Relaxed structures: In2STe2

In In2STe2, every In atom was replaced by Al, Ga or Sb. Each began in the structure of In2STe2, and the atoms and the lattice relaxed within its symmetry.

In2STe2 (C2/m), unstable to distortion according to a learned potential, relaxed in r2SCAN+D3(BJ) (VASP):
{"group": "C2/m", "cell": {"a": 15.444, "b": 4.321, "c": 11.906, "beta": 118.58}, "sites": [["In", "4i", 0.152, 0, 0.0063], ["In", "4i", 0.2194, 0, 0.3619], ["S", "4i", 0.0824, 0, 0.1503], ["Te", "4i", 0.132, 0.5, 0.8428], ["Te", "4i", 0.1453, 0, 0.5431]]}

In2STe2 (C2/m), unstable to distortion according to a learned potential, relaxed in rev-vdW-DF2 (VASP):
{"group": "C2/m", "cell": {"a": 15.515, "b": 4.328, "c": 11.88, "beta": 117.75}, "sites": [["In", "4i", 0.1548, 0, 0.0105], ["In", "4i", 0.2171, 0, 0.3611], ["S", "4i", 0.0796, 0, 0.1508], ["Te", "4i", 0.1314, 0.5, 0.8422], ["Te", "4i", 0.1463, 0, 0.5487]]}

Al2STe2 (C2/m), relaxed in rev-vdW-DF2 (VASP):
{"group": "C2/m", "cell": {"a": 15.133, "b": 4.066, "c": 11.179, "beta": 118.79}, "sites": [["Al", "4i", 0.1706, 0, 0.0266], ["Al", "4i", 0.2242, 0, 0.3666], ["S", "4i", 0.0983, 0, 0.1574], ["Te", "4i", 0.1253, 0.5, 0.8498], ["Te", "4i", 0.1444, 0, 0.5372]]}

Ga2STe2 (C2/m), relaxed in rev-vdW-DF2 (VASP):
{"group": "C2/m", "cell": {"a": 15.135, "b": 4.078, "c": 11.163, "beta": 117.97}, "sites": [["Ga", "4i", 0.1697, 0, 0.0275], ["Ga", "4i", 0.2202, 0, 0.3637], ["S", "4i", 0.092, 0, 0.1558], ["Te", "4i", 0.1272, 0.5, 0.8516], ["Te", "4i", 0.1488, 0, 0.5463]]}

Sb2STe2 (C2/m), unstable to distortion according to a learned potential, relaxed in r2SCAN+D3(BJ) (VASP):
{"group": "C2/m", "cell": {"a": 14.669, "b": 4.095, "c": 12.468, "beta": 118.73}, "sites": [["S", "4i", 0.0789, 0, 0.1543], ["Sb", "4i", 0.1199, 0, 0.9792], ["Sb", "4i", 0.229, 0.5, 0.6311], ["Te", "4i", 0.1032, 0, 0.4556], ["Te", "4i", 0.1397, 0.5, 0.8093]]}

Sb2STe2 (C2/m), unstable to distortion according to a learned potential, relaxed in rev-vdW-DF2 (VASP):
{"group": "C2/m", "cell": {"a": 14.511, "b": 4.098, "c": 12.563, "beta": 119.47}, "sites": [["S", "4i", 0.0815, 0, 0.1554], ["Sb", "4i", 0.1241, 0, 0.9825], ["Sb", "4i", 0.2259, 0.5, 0.627], ["Te", "4i", 0.0945, 0, 0.4462], ["Te", "4i", 0.133, 0.5, 0.8016]]}

Sb2STe2 (C2/m), held on the lattice of In2STe2, relaxed in r2SCAN+D3(BJ) (VASP):
{"group": "C2/m", "cell": {"a": 15.442, "b": 4.324, "c": 11.905, "beta": 118.57}, "sites": [["S", "4i", 0.0766, 0, 0.1564], ["Sb", "4i", 0.126, 0, 0.982], ["Sb", "4i", 0.2499, 0.5, 0.6406], ["Te", "4i", 0.1173, 0, 0.4772], ["Te", "4i", 0.1546, 0.5, 0.8185]]}

Sb2STe2 (C2/m), held on the lattice of In2STe2, relaxed in rev-vdW-DF2 (VASP):
{"group": "C2/m", "cell": {"a": 15.51, "b": 4.332, "c": 11.878, "beta": 117.74}, "sites": [["S", "4i", 0.0736, 0, 0.1584], ["Sb", "4i", 0.1252, 0, 0.9815], ["Sb", "4i", 0.2485, 0, 0.3583], ["Te", "4i", 0.1168, 0, 0.4813], ["Te", "4i", 0.1526, 0.5, 0.8178]]}
